Trigonal Li3SI from first principles

This crystal was derived from Ag3SI (R32) by relaxing it anew from a structure of space group R3, then replacing Ag by Li.

How was it computed?
Structure relaxed by PBE in our DFT code. Also run on that structure: G0W0@PBE (VASP). Relaxed separately: the machine-learned potential PET-MAD-S 1.6.

Computing times, on virtual CPUs of a shared Intel Xeon (Granite Rapids) server
Method | k-points | One run
PBE (our DFT code) | 5×5×5 | 14 s on 1 CPU
r2SCAN+D4 (our DFT code) | 5×5×5 | 14 s on 1 CPU
HSE06@PBE (GPAW) | 3×3×3 | not given
G0W0@PBE (VASP) | 2×2×2 | not given
PET-MAD-S 1.6 | n/a | under 1 s on 1 CPU
One run is the wall time to compute the 5-atom cell from scratch, at fixed geometry with those k-points, plus any analysis of its bands, orbitals and charges, which differs between methods.

A machine-learned potential finds that this structure, once disturbed, distorts and gains at least 11 meV per atom. The G0W0@PBE gap is rough, as its k-mesh is coarse. Spin-orbit coupling is left out of the properties listed below, though the crystal holds I. The formation energy's elemental references include the I2 molecule and the S8 molecule.

Where are the atoms?
The crystal is trigonal (R3). Its primitive cell in fractional coordinates:
a, b, c = 4.736, 4.736, 4.736 Å; α, β, γ = 89.83°, 89.83°, 89.83°
S 0.497 0.497 0.497
Li 0.9957 0.4639 0.503
Li 0.4639 0.503 0.9957
Li 0.503 0.9957 0.4639
I 0.0043 0.0043 0.0043

What is known of its stability?
At 0 K, PBE finds no imaginary vibration at the zone centre, though PET-MAD-S 1.6 finds it unstable, with imaginary vibration in a supercell of 40 atoms (down to 68i cm⁻¹).

What does the calculation predict?
Property | PBE | G0W0@PBE | PET-MAD-S 1.6
Band gap (eV) | 3.55 | 5.07 | n/a
Formation energy (eV/atom) | −1.282 | n/a | −1.448
Volume per atom (Å³) | 21.25 | n/a | 21.23
Bulk modulus (GPa) | 26 | n/a | 25
Harmonic-mean electron mass (m_e) | 0.354 | n/a | n/a

In PBE the gap is direct; the valence edge is mainly S p and I p.